Relaxed structures: Na2SiO3

The amount of Zn in Na2SiO3 was varied, by putting it in place of one Na atom in cells of 36, 24 and 12 atoms. In each cell the atoms and the lattice relaxed.

Zn substituting for Na in Na2SiO3 (Cmc21), 8.33% Zn, relaxed in PBEsol (VASP):
36
Lattice="-5.2048 3.0383 -4.8445 5.2815 3.1045 -4.8861 -0.0192 -6.0854 -4.8291" pbc="T T T"
O 0.05 0.564 -13.945
Si 0.037 1.029 -12.32
O -0.032 -0.467 -11.533
Zn -3.414 -0.869 -9.878
Si -0.029 -0.899 -9.908
Si 0.086 5.164 -9.9
Na -1.663 2.103 -9.762
Na 3.55 -0.905 -9.738
Na 1.776 2.101 -9.681
O -1.455 -1.659 -9.635
O 1.316 -1.748 -9.642
O 0.011 0.558 -9.087
Si 0.032 0.996 -7.451
Na 1.754 -1.991 -7.366
Na -1.661 4.03 -7.356
Na -1.747 -2.036 -7.282
Na -3.453 0.911 -7.272
Na 3.575 1.06 -7.314
Na 1.772 4.086 -7.307
O -1.363 -4.33 -7.201
O 3.869 -1.194 -7.246
O -1.338 1.787 -7.155
O 1.41 1.797 -7.214
O 1.383 -4.286 -7.087
O -3.874 -1.326 -7.053
O 0.049 -0.494 -6.658
Si 0.046 -0.966 -5.035
Na 1.766 2.098 -4.931
O 1.42 -1.828 -4.808
O 3.905 1.332 -4.817
Na -1.728 2.089 -4.849
O -1.336 -1.729 -4.744
O -3.838 1.247 -4.726
O 0.145 0.505 -4.213
Si 0.038 0.958 -2.583
O 0.04 -0.523 -1.804

Zn substituting for Na in Na2SiO3 (Cmc21), 12.5% Zn, spin-polarized, relaxed in PBEsol (VASP):
24
Lattice="-0.0752 -6.1013 0.0346 -5.1559 3.0132 -4.8597 5.219 -2.9583 -4.894" pbc="T T T"
O 0.011 -5.614 -9.071
Si -0.011 -5.095 -7.463
Na -1.644 -2.044 -7.363
Na 1.753 -2.06 -7.339
O -1.392 -4.293 -7.231
O 1.34 -4.301 -7.111
O 0.024 -0.471 -6.675
Zn -3.42 -0.913 -5.042
Si -0.003 -0.892 -5.048
Na 3.445 -7.034 -4.879
Na -1.756 -3.969 -4.878
Na 1.702 -4.004 -4.872
O 3.851 -4.768 -4.821
O 1.317 -1.765 -4.762
O -1.444 -1.629 -4.79
O -3.766 1.154 -4.83
O -0.009 -5.529 -4.19
Si -0.054 -5.12 -2.548
Na 1.733 -2.007 -2.5
Na -1.764 -2.059 -2.436
O -1.424 -4.319 -2.304
O 1.338 -4.312 -2.257
O 0.012 -0.513 -1.812
Si 0.003 -1.014 -0.192

Zn substituting for Na in Na2SiO3 (Cmc21), 25% Zn, relaxed in PBEsol (VASP):
12
Lattice="-0.0904 -0.0797 4.9119 5.0561 -2.9134 -0.0498 5.2535 3.2574 -0.1494" pbc="T T T"
O 6.578 1.395 -0.116
O 5.07 -2.5 0.676
Na 6.874 1.133 2.226
Si 5.031 -1.978 2.273
Na 3.465 1.09 2.275
O 3.669 -1.154 2.477
O 6.398 -1.16 2.654
O 5.166 2.712 2.983
Zn 6.768 -0.769 4.64
Si 5.133 2.197 4.583
Na 3.333 -0.899 4.814
O 3.719 1.42 4.816
